Orthorhombic ZnSnPSb from first principles

The starting structure is that of ZnSnP2 (P-4m2), with 1/2 of the P replaced by Sb in one ordered arrangement.

GPAW relaxed the cell in PBE, with GPAW's PBE PAW data sets, plane waves to 550 eV, Gaussian smearing of 0.1 eV. A copy was also relaxed with the machine-learned potential PET-OMat-S and PBEsol (VASP).

Computing times, on virtual CPUs of a shared server
Method | k-points | One run
PBE (GPAW) | 9×9×6 | 12 min on 2 CPUs
PBEsol (VASP) | 9×9×6 | not given
r2SCAN+D3(BJ) (VASP) | 9×9×6 | not given
PET-OMat-S | n/a | under 1 s on 1 CPU
One run is the wall time to compute the 4-atom cell from scratch, at fixed geometry with those k-points, plus any analysis of its bands, orbitals and charges, which differs between methods.

The density of states is a broadened average over interpolated bands, and can be 20% or more from the value at the Fermi level itself. The formation energy's elemental references include orthorhombic P.

The crystal is orthorhombic (Pmm2). Its primitive cell in POSCAR format:
ZnSnPSb
1.0
4.2633 0 0
0 4.2772 0
0 0 6.0446
P Zn Sn Sb
1 1 1 1
Direct
0 0.5 0.2226
0 0 0.0299
0.5 0.5 0.4738
0.5 0 0.7737

Property | PBE | PET-OMat-S | PBEsol
Formation energy (eV/atom) | −0.082 | −0.076 | −0.042
Volume per atom (Å³) | 27.56 | 27.78 | 26.42
Bulk modulus (GPa) | n/a | 49 | n/a
Density of states at E_F (states/eV per atom) | 0.09 | n/a | 0.08
Highest phonon at Γ (cm⁻¹) | n/a | 275 | n/a

It has no band gap in PBE.

At 0 K, local-orbital PBE in the program CP2K finds it unstable, with imaginary vibration at the zone centre (down to 70i cm⁻¹).